Relaxed structures: TaPt2Pd

In TaPt2Pd, every Pt atom was replaced by Co, Ni or Au. Each began in the structure of TaPt2Pd, and the atoms and the lattice relaxed within its symmetry.

TaPt2Pd (Pmmn), relaxed in WC (Quantum ESPRESSO):
{"group": "Pmmn", "origin": 2, "cell": {"a": 4.553, "b": 5.537, "c": 4.858}, "sites": [["Pd", "2b", 0.25, 0.75, 0.165], ["Pt", "4e", 0.25, 0.0006, 0.6711], ["Ta", "2a", 0.25, 0.25, 0.1634]]}

TaPt2Pd (Pmmn), relaxed in vdW-DF (SIESTA):
{"group": "Pmmn", "origin": 2, "cell": {"a": 4.66, "b": 5.667, "c": 4.951}, "sites": [["Pd", "2b", 0.25, 0.75, 0.1649], ["Pt", "4e", 0.25, 0.0001, 0.674], ["Ta", "2a", 0.25, 0.25, 0.1645]]}

TaCo2Pd (Pmmn), spin-polarized, relaxed in PBEsol (VASP):
{"group": "Pmmn", "origin": 2, "cell": {"a": 4.196, "b": 5.401, "c": 4.507}, "sites": [["Co", "4e", 0.25, 0.004, 0.6691], ["Pd", "2b", 0.25, 0.75, 0.1873], ["Ta", "2a", 0.25, 0.25, 0.1874]]}

TaNi2Pd (Pmmn), relaxed in PBEsol (VASP):
{"group": "Pmmn", "origin": 2, "cell": {"a": 4.324, "b": 5.28, "c": 4.54}, "sites": [["Ni", "4e", 0.25, 0.0008, 0.6651], ["Pd", "2b", 0.25, 0.75, 0.18], ["Ta", "2a", 0.25, 0.25, 0.1729]]}

TaAu2Pd (Pmmn), relaxed in PBEsol (VASP):
{"group": "Pmmn", "origin": 2, "cell": {"a": 4.64, "b": 5.795, "c": 4.824}, "sites": [["Au", "4e", 0.25, 0.5006, 0.6649], ["Pd", "2b", 0.25, 0.75, 0.1499], ["Ta", "2a", 0.25, 0.25, 0.156]]}

TaAu2Pd (Pmmn), relaxed in WC (Quantum ESPRESSO):
{"group": "Pmmn", "origin": 2, "cell": {"a": 4.652, "b": 5.81, "c": 4.837}, "sites": [["Au", "4e", 0.25, 0.5007, 0.6647], ["Pd", "2b", 0.25, 0.75, 0.1498], ["Ta", "2a", 0.25, 0.25, 0.156]]}

TaAu2Pd (Pmmn), relaxed in vdW-DF (SIESTA):
{"group": "Pmmn", "origin": 2, "cell": {"a": 4.777, "b": 5.971, "c": 4.975}, "sites": [["Au", "4e", 0.25, 0.0007, 0.6645], ["Pd", "2b", 0.25, 0.75, 0.1433], ["Ta", "2a", 0.25, 0.25, 0.1539]]}

TaAu2Pd (Pmmn), held on the lattice of TaPt2Pd, relaxed in r2SCAN (VASP):
{"group": "Pmmn", "origin": 2, "cell": {"a": 4.577, "b": 5.56, "c": 4.869}, "sites": [["Au", "4e", 0.25, 0.5001, 0.66], ["Pd", "2b", 0.25, 0.75, 0.1464], ["Ta", "2a", 0.25, 0.25, 0.1511]]}

TaAu2Pd (Pmmn), held on the lattice of TaPt2Pd, relaxed in PBEsol (VASP):
{"group": "Pmmn", "origin": 2, "cell": {"a": 4.541, "b": 5.523, "c": 4.846}, "sites": [["Au", "4e", 0.25, 0.5003, 0.6606], ["Pd", "2b", 0.25, 0.75, 0.1478], ["Ta", "2a", 0.25, 0.25, 0.1521]]}
